Relaxed structures: BaZnSb2

In BaZnSb2, every Zn atom was replaced by Cd or Hg. Each began in the structure of BaZnSb2, and the atoms and the lattice relaxed within its symmetry.

BaZnSb2 (P4/nmm), unstable to distortion according to a learned potential, relaxed in optB88-vdW (CP2K):
{"group": "P4/nmm", "origin": 2, "cell": {"a": 4.574, "c": 12.052}, "sites": [["Ba", "2c", 0.25, 0.25, 0.7358], ["Sb", "2b", 0.25, 0.75, 0.5], ["Sb", "2c", 0.25, 0.25, 0.1366], ["Zn", "2a", 0.25, 0.75, 0]]}

BaCdSb2 (P4/nmm), unstable to distortion according to a learned potential, relaxed in PBEsol (our DFT code):
{"group": "P4/nmm", "origin": 2, "cell": {"a": 4.523, "c": 12.012}, "sites": [["Ba", "2c", 0.25, 0.25, 0.7287], ["Cd", "2a", 0.25, 0.75, 0], ["Sb", "2b", 0.25, 0.75, 0.5], ["Sb", "2c", 0.25, 0.25, 0.1534]]}

BaCdSb2 (P4/nmm), unstable to distortion according to a learned potential, relaxed in optB88-vdW (CP2K):
{"group": "P4/nmm", "origin": 2, "cell": {"a": 4.663, "c": 12.364}, "sites": [["Ba", "2c", 0.25, 0.25, 0.7259], ["Cd", "2a", 0.25, 0.75, 0], ["Sb", "2b", 0.25, 0.75, 0.5], ["Sb", "2c", 0.25, 0.25, 0.1535]]}

BaHgSb2 (P4/nmm), unstable to distortion according to a learned potential, relaxed in PBEsol (our DFT code):
{"group": "P4/nmm", "origin": 2, "cell": {"a": 4.585, "c": 11.564}, "sites": [["Ba", "2c", 0.25, 0.25, 0.7372], ["Hg", "2a", 0.25, 0.75, 0], ["Sb", "2b", 0.25, 0.75, 0.5], ["Sb", "2c", 0.25, 0.25, 0.1597]]}

BaHgSb2 (P4/nmm), unstable to distortion according to a learned potential, relaxed in optB88-vdW (CP2K):
{"group": "P4/nmm", "origin": 2, "cell": {"a": 4.746, "c": 11.882}, "sites": [["Ba", "2c", 0.25, 0.25, 0.7362], ["Hg", "2a", 0.25, 0.75, 0], ["Sb", "2b", 0.25, 0.75, 0.5], ["Sb", "2c", 0.25, 0.25, 0.1619]]}

BaCdSb2 (P4/nmm), held on the lattice of BaZnSb2, relaxed in r2SCAN (our DFT code):
{"group": "P4/nmm", "origin": 2, "cell": {"a": 4.47, "c": 12.176}, "sites": [["Ba", "2c", 0.25, 0.25, 0.7253], ["Cd", "2a", 0.25, 0.75, 0], ["Sb", "2b", 0.25, 0.75, 0.5], ["Sb", "2c", 0.25, 0.25, 0.1521]]}

BaCdSb2 (P4/nmm), held on the lattice of BaZnSb2, relaxed in PBEsol (our DFT code):
{"group": "P4/nmm", "origin": 2, "cell": {"a": 4.427, "c": 11.794}, "sites": [["Ba", "2c", 0.25, 0.25, 0.7293], ["Cd", "2a", 0.25, 0.75, 0], ["Sb", "2b", 0.25, 0.75, 0.5], ["Sb", "2c", 0.25, 0.25, 0.1573]]}

BaCdSb2 (P4/nmm), held on the lattice of BaZnSb2, relaxed in optB88-vdW (CP2K):
{"group": "P4/nmm", "origin": 2, "cell": {"a": 4.574, "c": 12.052}, "sites": [["Ba", "2c", 0.25, 0.25, 0.7278], ["Cd", "2a", 0.25, 0.75, 0], ["Sb", "2b", 0.25, 0.75, 0.5], ["Sb", "2c", 0.25, 0.25, 0.1575]]}
